Relaxed structures: HgHfCl6

In HgHfCl6, every Cl atom was replaced by F, Br or I. Each began in the structure of HgHfCl6, and the atoms and the lattice relaxed within its symmetry.

HgHfCl6 (R-3), relaxed in PBEsol (our DFT code):
{"group": "R-3", "cell": {"a": 6.322, "c": 17.338}, "sites": [["Cl", "18f", 0.0095, 0.3227, 0.4198], ["Hf", "3b", 0, 0, 0.5], ["Hg", "3a", 0, 0, 0]]}

HgHfCl6 (R-3), relaxed in LDA (SIESTA):
{"group": "R-3", "cell": {"a": 6.134, "c": 16.933}, "sites": [["Cl", "18f", 0.0064, 0.6434, 0.9138], ["Hf", "3b", 0, 0, 0.5], ["Hg", "3a", 0, 0, 0]]}

HgHfBr6 (R-3), unstable to distortion according to a learned potential, relaxed in PBEsol (our DFT code):
{"group": "R-3", "cell": {"a": 6.663, "c": 18.234}, "sites": [["Br", "18f", 0.0047, 0.6525, 0.0861], ["Hf", "3b", 0, 0, 0.5], ["Hg", "3a", 0, 0, 0]]}

HgHfBr6 (R-3), unstable to distortion according to a learned potential, relaxed in r2SCAN (our DFT code):
{"group": "R-3", "cell": {"a": 6.747, "c": 18.489}, "sites": [["Br", "18f", 0.0093, 0.3525, 0.0864], ["Hf", "3b", 0, 0, 0.5], ["Hg", "3a", 0, 0, 0]]}

HgHfBr6 (R-3), unstable to distortion according to a learned potential, relaxed in LDA (SIESTA):
{"group": "R-3", "cell": {"a": 6.488, "c": 17.818}, "sites": [["Br", "18f", 0.0081, 0.3618, 0.9141], ["Hf", "3b", 0, 0, 0.5], ["Hg", "3a", 0, 0, 0]]}

HgHfI6 (R-3), unstable to distortion according to a learned potential, relaxed in r2SCAN (our DFT code):
{"group": "R-3", "cell": {"a": 7.321, "c": 20.013}, "sites": [["Hf", "3b", 0, 0, 0.5], ["Hg", "3a", 0, 0, 0], ["I", "18f", 0.0074, 0.6833, 0.4194]]}

HgHfI6 (R-3), unstable to distortion according to a learned potential, relaxed in LDA (SIESTA):
{"group": "R-3", "cell": {"a": 7.019, "c": 19.25}, "sites": [["Hf", "3b", 0, 0, 0.5], ["Hg", "3a", 0, 0, 0], ["I", "18f", 0.0075, 0.6504, 0.9147]]}

HgHfBr6 (R-3), held on the lattice of HgHfCl6, relaxed in PBEsol (our DFT code):
{"group": "R-3", "cell": {"a": 6.322, "c": 17.338}, "sites": [["Br", "18f", 0.0181, 0.314, 0.2484], ["Hf", "3b", 0, 0, 0.5], ["Hg", "3a", 0, 0, 0]]}

HgHfBr6 (R-3), held on the lattice of HgHfCl6, relaxed in r2SCAN (our DFT code):
{"group": "R-3", "cell": {"a": 6.372, "c": 17.536}, "sites": [["Br", "18f", 0.0159, 0.6488, 0.9149], ["Hf", "3b", 0, 0, 0.5], ["Hg", "3a", 0, 0, 0]]}

HgHfBr6 (R-3), held on the lattice of HgHfCl6, relaxed in LDA (SIESTA):
{"group": "R-3", "cell": {"a": 6.134, "c": 16.934}, "sites": [["Br", "18f", 0.0184, 0.7124, 0.2485], ["Hf", "3b", 0, 0, 0.5], ["Hg", "3a", 0, 0, 0]]}
